Relaxed structures: TiWRu3Co3

In TiWRu3Co3, one Ti atom in 4 was replaced by Zr, Mo or Hf. All runs used one cell of 32 atoms, in which the atoms and the lattice relaxed.

TiWRu3Co3 (P4mm), relaxed in BEEF-vdW (VASP):
{"group": "P4mm", "cell": {"a": 3.74, "c": 7.472}, "sites": [["Co", "1b", 0.5, 0.5, 0.9888], ["Co", "2c", 0, 0.5, 0.7584], ["Ru", "1b", 0.5, 0.5, 0.5161], ["Ru", "2c", 0, 0.5, 0.2389], ["Ti", "1a", 0, 0, 0.5117], ["W", "1a", 0, 0, 0.9888]]}

TiWRu3Co3 (P4mm), relaxed in HSE06 (our DFT code):
{"group": "P4mm", "cell": {"a": 3.671, "c": 7.429}, "sites": [["Co", "1b", 0.5, 0.5, 0.9886], ["Co", "2c", 0, 0.5, 0.7608], ["Ru", "1b", 0.5, 0.5, 0.5156], ["Ru", "2c", 0, 0.5, 0.2353], ["Ti", "1a", 0, 0, 0.5135], ["W", "1a", 0, 0, 0.9902]]}

Zr substituting for Ti in TiWRu3Co3 (P4mm), 1 in 4, relaxed in r2SCAN (our DFT code):
{"group": "I4mm", "cell": {"a": 7.429, "c": 14.898}, "sites": [["Co", "8c", 0.2496, 0.2496, 0.006], ["Co", "8d", 0, 0.2498, 0.619], ["Co", "8d", 0, 0.2553, 0.1189], ["Ru", "8c", 0.2424, 0.2424, 0.7418], ["Ru", "8d", 0, 0.2491, 0.8817], ["Ru", "8d", 0, 0.2541, 0.3832], ["Ti", "2a", 0, 0, 0.7424], ["Ti", "4b", 0, 0.5, 0.244], ["W", "2a", 0, 0, 0.007], ["W", "2a", 0, 0, 0.5041], ["W", "4b", 0, 0.5, 0.0059], ["Zr", "2a", 0, 0, 0.2444]]}

Zr substituting for Ti in TiWRu3Co3 (P4mm), 1 in 4, relaxed in PBEsol (our DFT code):
{"group": "I4mm", "cell": {"a": 7.404, "c": 14.801}, "sites": [["Co", "8c", 0.2497, 0.2497, 0.0056], ["Co", "8d", 0, 0.2498, 0.6198], ["Co", "8d", 0, 0.2554, 0.1194], ["Ru", "8c", 0.2429, 0.2429, 0.742], ["Ru", "8d", 0, 0.2491, 0.8809], ["Ru", "8d", 0, 0.2538, 0.3825], ["Ti", "2a", 0, 0, 0.7429], ["Ti", "4b", 0, 0.5, 0.2443], ["W", "2a", 0, 0, 0.0072], ["W", "2a", 0, 0, 0.5046], ["W", "4b", 0, 0.5, 0.0059], ["Zr", "2a", 0, 0, 0.2442]]}

Zr substituting for Ti in TiWRu3Co3 (P4mm), 1 in 4, relaxed in BEEF-vdW (VASP):
{"group": "I4mm", "cell": {"a": 7.511, "c": 15.017}, "sites": [["Co", "8c", 0.2496, 0.2496, 0.0057], ["Co", "8d", 0, 0.2497, 0.6196], ["Co", "8d", 0, 0.2556, 0.1193], ["Ru", "8c", 0.2427, 0.2427, 0.7423], ["Ru", "8d", 0, 0.249, 0.8812], ["Ru", "8d", 0, 0.2539, 0.3826], ["Ti", "2a", 0, 0, 0.7429], ["Ti", "4b", 0, 0.5, 0.2443], ["W", "2a", 0, 0, 0.007], ["W", "2a", 0, 0, 0.5041], ["W", "4b", 0, 0.5, 0.0055], ["Zr", "2a", 0, 0, 0.2442]]}

Zr substituting for Ti in TiWRu3Co3 (P4mm), 1 in 4, relaxed in HSE06 (our DFT code):
{"group": "I4mm", "cell": {"a": 7.375, "c": 14.919}, "sites": [["Co", "8c", 0.2496, 0.2496, 0.0057], ["Co", "8d", 0, 0.2495, 0.6178], ["Co", "8d", 0, 0.2543, 0.1191], ["Ru", "8c", 0.2416, 0.2416, 0.7424], ["Ru", "8d", 0, 0.2487, 0.8836], ["Ru", "8d", 0, 0.2546, 0.3837], ["Ti", "2a", 0, 0, 0.7414], ["Ti", "4b", 0, 0.5, 0.2434], ["W", "2a", 0, 0, 0.0063], ["W", "2a", 0, 0, 0.5019], ["W", "4b", 0, 0.5, 0.0052], ["Zr", "2a", 0, 0, 0.2443]]}

Mo substituting for Ti in TiWRu3Co3 (P4mm), 1 in 4, relaxed in r2SCAN (our DFT code):
{"group": "I4mm", "cell": {"a": 7.405, "c": 14.81}, "sites": [["Co", "8c", 0.2494, 0.2494, 0.5057], ["Co", "8d", 0, 0.2476, 0.1206], ["Co", "8d", 0, 0.2499, 0.6206], ["Mo", "2a", 0, 0, 0.245], ["Ru", "8c", 0.2494, 0.2494, 0.2418], ["Ru", "8d", 0, 0.2484, 0.3802], ["Ru", "8d", 0, 0.251, 0.8812], ["Ti", "2a", 0, 0, 0.7452], ["Ti", "4b", 0, 0.5, 0.2433], ["W", "2a", 0, 0, 0.0038], ["W", "2a", 0, 0, 0.506], ["W", "4b", 0, 0.5, 0.0063]]}

Mo substituting for Ti in TiWRu3Co3 (P4mm), 1 in 4, relaxed in PBEsol (our DFT code):
{"group": "I4mm", "cell": {"a": 7.382, "c": 14.718}, "sites": [["Co", "8c", 0.2495, 0.2495, 0.5053], ["Co", "8d", 0, 0.2477, 0.1212], ["Co", "8d", 0, 0.25, 0.6211], ["Mo", "2a", 0, 0, 0.2453], ["Ru", "8c", 0.2497, 0.2497, 0.2421], ["Ru", "8d", 0, 0.2486, 0.3795], ["Ru", "8d", 0, 0.251, 0.8806], ["Ti", "2a", 0, 0, 0.7453], ["Ti", "4b", 0, 0.5, 0.2435], ["W", "2a", 0, 0, 0.0042], ["W", "2a", 0, 0, 0.5062], ["W", "4b", 0, 0.5, 0.0064]]}

Mo substituting for Ti in TiWRu3Co3 (P4mm), 1 in 4, relaxed in BEEF-vdW (VASP):
{"group": "I4mm", "cell": {"a": 7.487, "c": 14.928}, "sites": [["Co", "8c", 0.2494, 0.2494, 0.5054], ["Co", "8d", 0, 0.2479, 0.121], ["Co", "8d", 0, 0.25, 0.621], ["Mo", "2a", 0, 0, 0.2453], ["Ru", "8c", 0.2496, 0.2496, 0.2422], ["Ru", "8d", 0, 0.2486, 0.3797], ["Ru", "8d", 0, 0.251, 0.8807], ["Ti", "2a", 0, 0, 0.7453], ["Ti", "4b", 0, 0.5, 0.2436], ["W", "2a", 0, 0, 0.0038], ["W", "2a", 0, 0, 0.5059], ["W", "4b", 0, 0.5, 0.006]]}

Mo substituting for Ti in TiWRu3Co3 (P4mm), 1 in 4, relaxed in HSE06 (our DFT code):
{"group": "I4mm", "cell": {"a": 7.353, "c": 14.818}, "sites": [["Co", "8c", 0.2492, 0.2492, 0.5055], ["Co", "8d", 0, 0.248, 0.1197], ["Co", "8d", 0, 0.2498, 0.6205], ["Mo", "2a", 0, 0, 0.245], ["Ru", "8c", 0.2486, 0.2486, 0.2424], ["Ru", "8d", 0, 0.248, 0.3816], ["Ru", "8d", 0, 0.2511, 0.882], ["Ti", "2a", 0, 0, 0.7447], ["Ti", "4b", 0, 0.5, 0.243], ["W", "2a", 0, 0, 0.0022], ["W", "2a", 0, 0, 0.5052], ["W", "4b", 0, 0.5, 0.0051]]}

Hf substituting for Ti in TiWRu3Co3 (P4mm), 1 in 4, relaxed in r2SCAN (our DFT code):
{"group": "I4mm", "cell": {"a": 7.425, "c": 14.887}, "sites": [["Co", "8c", 0.2496, 0.2496, 0.006], ["Co", "8d", 0, 0.2498, 0.6192], ["Co", "8d", 0, 0.2547, 0.1192], ["Hf", "2a", 0, 0, 0.2441], ["Ru", "8c", 0.2432, 0.2432, 0.7417], ["Ru", "8d", 0, 0.2492, 0.8816], ["Ru", "8d", 0, 0.2534, 0.3829], ["Ti", "2a", 0, 0, 0.7427], ["Ti", "4b", 0, 0.5, 0.2441], ["W", "2a", 0, 0, 0.007], ["W", "2a", 0, 0, 0.5045], ["W", "4b", 0, 0.5, 0.0057]]}

Hf substituting for Ti in TiWRu3Co3 (P4mm), 1 in 4, relaxed in PBEsol (our DFT code):
{"group": "I4mm", "cell": {"a": 7.403, "c": 14.792}, "sites": [["Co", "8c", 0.2497, 0.2497, 0.0056], ["Co", "8d", 0, 0.2498, 0.62], ["Co", "8d", 0, 0.255, 0.1196], ["Hf", "2a", 0, 0, 0.2439], ["Ru", "8c", 0.2436, 0.2436, 0.742], ["Ru", "8d", 0, 0.2492, 0.8808], ["Ru", "8d", 0, 0.2532, 0.3822], ["Ti", "2a", 0, 0, 0.7431], ["Ti", "4b", 0, 0.5, 0.2444], ["W", "2a", 0, 0, 0.0071], ["W", "2a", 0, 0, 0.5049], ["W", "4b", 0, 0.5, 0.0057]]}

Hf substituting for Ti in TiWRu3Co3 (P4mm), 1 in 4, relaxed in BEEF-vdW (VASP):
{"group": "I4mm", "cell": {"a": 7.508, "c": 15.005}, "sites": [["Co", "8c", 0.2497, 0.2497, 0.0057], ["Co", "8d", 0, 0.2497, 0.6197], ["Co", "8d", 0, 0.2549, 0.1195], ["Hf", "2a", 0, 0, 0.2441], ["Ru", "8c", 0.2436, 0.2436, 0.7421], ["Ru", "8d", 0, 0.249, 0.8811], ["Ru", "8d", 0, 0.2532, 0.3823], ["Ti", "2a", 0, 0, 0.7431], ["Ti", "4b", 0, 0.5, 0.2445], ["W", "2a", 0, 0, 0.007], ["W", "2a", 0, 0, 0.5044], ["W", "4b", 0, 0.5, 0.0054]]}

Hf substituting for Ti in TiWRu3Co3 (P4mm), 1 in 4, relaxed in HSE06 (our DFT code):
{"group": "I4mm", "cell": {"a": 7.373, "c": 14.916}, "sites": [["Co", "8c", 0.2496, 0.2496, 0.0057], ["Co", "8d", 0, 0.2493, 0.6178], ["Co", "8d", 0, 0.254, 0.1193], ["Hf", "2a", 0, 0, 0.244], ["Ru", "8c", 0.2421, 0.2421, 0.7422], ["Ru", "8d", 0, 0.2487, 0.8837], ["Ru", "8d", 0, 0.254, 0.3834], ["Ti", "2a", 0, 0, 0.742], ["Ti", "4b", 0, 0.5, 0.2434], ["W", "2a", 0, 0, 0.0064], ["W", "2a", 0, 0, 0.5022], ["W", "4b", 0, 0.5, 0.005]]}
